Relaxed structures: W2RuPt

In W2RuPt, every Ru atom was replaced by Cu, Mo or Ir. Each began in the structure of W2RuPt, and the atoms and the lattice relaxed within its symmetry.

W2RuPt (P4/mmm), relaxed in SOGGA (VASP):
{"group": "P4/mmm", "cell": {"a": 3.874, "c": 3.904}, "sites": [["Pt", "1c", 0.5, 0.5, 0], ["Ru", "1a", 0, 0, 0], ["W", "2e", 0, 0.5, 0.5]]}

W2CuPt (P4/mmm), relaxed in PBEsol (our DFT code):
{"group": "P4/mmm", "cell": {"a": 3.755, "c": 4.082}, "sites": [["Cu", "1a", 0, 0, 0], ["Pt", "1c", 0.5, 0.5, 0], ["W", "2e", 0, 0.5, 0.5]]}

W2CuPt (P4/mmm), relaxed in SOGGA (VASP):
{"group": "P4/mmm", "cell": {"a": 3.751, "c": 4.064}, "sites": [["Cu", "1a", 0, 0, 0], ["Pt", "1c", 0.5, 0.5, 0], ["W", "2e", 0, 0.5, 0.5]]}

W2CuPt (P4/mmm), relaxed in LDA (Quantum ESPRESSO):
{"group": "P4/mmm", "cell": {"a": 3.728, "c": 4.054}, "sites": [["Cu", "1a", 0, 0, 0], ["Pt", "1c", 0.5, 0.5, 0], ["W", "2e", 0, 0.5, 0.5]]}

W2CuPt (P4/mmm), relaxed in HSE06 (our DFT code):
{"group": "P4/mmm", "cell": {"a": 3.748, "c": 4.135}, "sites": [["Cu", "1a", 0, 0, 0], ["Pt", "1c", 0.5, 0.5, 0], ["W", "2e", 0, 0.5, 0.5]]}

W2MoPt (P4/mmm), relaxed in SOGGA (VASP):
{"group": "P4/mmm", "cell": {"a": 3.946, "c": 3.907}, "sites": [["Mo", "1a", 0, 0, 0], ["Pt", "1c", 0.5, 0.5, 0], ["W", "2e", 0, 0.5, 0.5]]}

W2MoPt (P4/mmm), relaxed in LDA (Quantum ESPRESSO):
{"group": "P4/mmm", "cell": {"a": 3.928, "c": 3.894}, "sites": [["Mo", "1a", 0, 0, 0], ["Pt", "1c", 0.5, 0.5, 0], ["W", "2e", 0, 0.5, 0.5]]}

W2MoPt (P4/mmm), relaxed in HSE06 (our DFT code):
{"group": "P4/mmm", "cell": {"a": 3.969, "c": 3.904}, "sites": [["Mo", "1a", 0, 0, 0], ["Pt", "1c", 0.5, 0.5, 0], ["W", "2e", 0, 0.5, 0.5]]}

W2IrPt (P4/mmm), relaxed in SOGGA (VASP):
{"group": "P4/mmm", "cell": {"a": 3.843, "c": 4.0}, "sites": [["Ir", "1a", 0, 0, 0], ["Pt", "1c", 0.5, 0.5, 0], ["W", "2e", 0, 0.5, 0.5]]}

W2IrPt (P4/mmm), relaxed in HSE06 (our DFT code):
{"group": "P4/mmm", "cell": {"a": 3.845, "c": 4.028}, "sites": [["Ir", "1a", 0, 0, 0], ["Pt", "1c", 0.5, 0.5, 0], ["W", "2e", 0, 0.5, 0.5]]}
